Tetragonal MgCd5La8Ge2 from first principles

MgCd5La8Ge2 was modelled from Mg3La4Ge (P4/mmm) by replacing 83.3% of the Mg by Cd in an ordered pattern.

Method
The geometry is from r2SCAN (VASP, 500 eV cutoff) under symmetry constraints. Values from PBEsol (VASP), the machine-learned potential PET-OMAD-S and SG4 (VASP) follow a separate relaxation.

Computing times, on virtual CPUs of a shared Intel Xeon server
Method | k-points | One run
r2SCAN (VASP) | 6×6×6 | 15 min on 16 CPUs
PBEsol (VASP) | 6×6×6 | 4.2 min on 16 CPUs
SG4 (VASP) | 6×6×6 | 5.1 min on 16 CPUs
PET-OMAD-S | n/a | under 1 s on 1 CPU
One run is the wall time to compute the 16-atom cell from scratch, at fixed geometry with those k-points, plus any analysis of its bands, orbitals and charges, which differs between methods.

SG4 is a GGA for solids, built on the semiclassical atom's expansion to fourth order. The density of states is a broadened average over interpolated bands, and can be 20% or more from the value at the Fermi level itself.

Structure
{"space_group": "I4/mmm (No. 139)", "abc_angstrom": [5.591, 5.591, 30.123], "angles": [90, 90, 90], "sites": [["Mg", "2a", 0, 0, 0], ["Cd", "2b", 0, 0, 0.5], ["Cd", "4e", 0, 0, 0.1275], ["Cd", "4e", 0, 0, 0.3712], ["Ge", "4e", 0, 0, 0.2504], ["La", "8g", 0, 0.5, 0.0656], ["La", "8g", 0, 0.5, 0.1984]]}

Stability
At 0 K, PET-OMAD-S finds almost no stiffness against one strain.

Properties
Method | Formation energy (eV/atom) | Volume per atom (Å³) | Density of states within 0.4 eV of E_F (states/eV per atom)
r2SCAN | −0.471 | 29.42 | 0.89
PBEsol | −0.403 | 27.96 | 0.97
PET-OMAD-S | −0.477 | 27.89 | n/a
SG4 | −0.408 | 27.99 | 0.97

It has no band gap in r2SCAN, and the states at the Fermi level are mainly La d.